Relaxed structures: Ge2SSe

The amount of Sb in a sheet of Ge2SSe was varied, by putting it in place of one S atom (site 1 of 2) in cells of 32 and 16 atoms. In each cell the atoms and the in-plane lattice relaxed.

Sb substituting for S (site 1 of 2) in a sheet of Ge2SSe, 12.5% Sb, spin-polarized, relaxed in PBE:
32
Lattice="8.5353 7.7303 0 -8.5353 7.7303 0 0 0 15.7963" pbc="T T F"
Sb 0.176 0.966 6.075
Se -4.122 4.826 6.553
Se 4.414 4.836 6.553
Ge 2.624 6.772 6.562
Se 4.406 8.697 6.614
Ge 2.624 10.621 6.562
Ge 2.516 2.845 6.698
Ge -1.642 3.076 6.717
Ge 6.893 6.587 6.717
Ge -6.019 6.818 6.698
Ge -1.596 6.805 6.739
Se -4.226 8.697 6.663
Ge -1.596 10.588 6.739
S 0.019 4.901 6.766
S 0.056 8.697 6.788
S 0.019 12.492 6.766
Ge 0.465 0.966 8.875
S 2.217 6.759 8.929
S 2.217 10.635 8.929
S 2.142 2.913 9.032
S -6.393 6.75 9.032
Ge -3.842 4.826 9.099
Ge 4.693 4.837 9.099
Ge 0.55 4.859 9.113
Ge 0.603 8.697 9.111
Ge 4.751 8.697 9.134
Ge 0.55 12.534 9.113
Se -2.006 2.902 9.222
Se -2.07 6.777 9.24
Se 6.529 6.76 9.222
Ge -3.858 8.697 9.191
Se -2.07 10.616 9.24

Sb substituting for S (site 1 of 2) in a sheet of Ge2SSe, 25% Sb, spin-polarized, relaxed in PBE:
16
Lattice="8.3994 0 0 0 7.7817 0 0 0 15.7963" pbc="T T F"
Sb 0.202 0.973 6.082
Se 4.409 4.864 6.528
Se 4.292 0.973 6.663
Ge 2.506 2.868 6.697
Ge 2.506 6.859 6.697
Ge 6.768 3.035 6.757
S 0.005 4.864 6.771
Ge 6.768 6.692 6.757
Ge 0.49 0.973 8.877
S 2.151 2.927 9.048
S 2.151 6.801 9.048
Ge 0.517 4.864 9.136
Ge 4.61 4.864 9.091
Ge 4.626 0.973 9.189
Se 6.416 2.906 9.277
Se 6.416 6.821 9.277
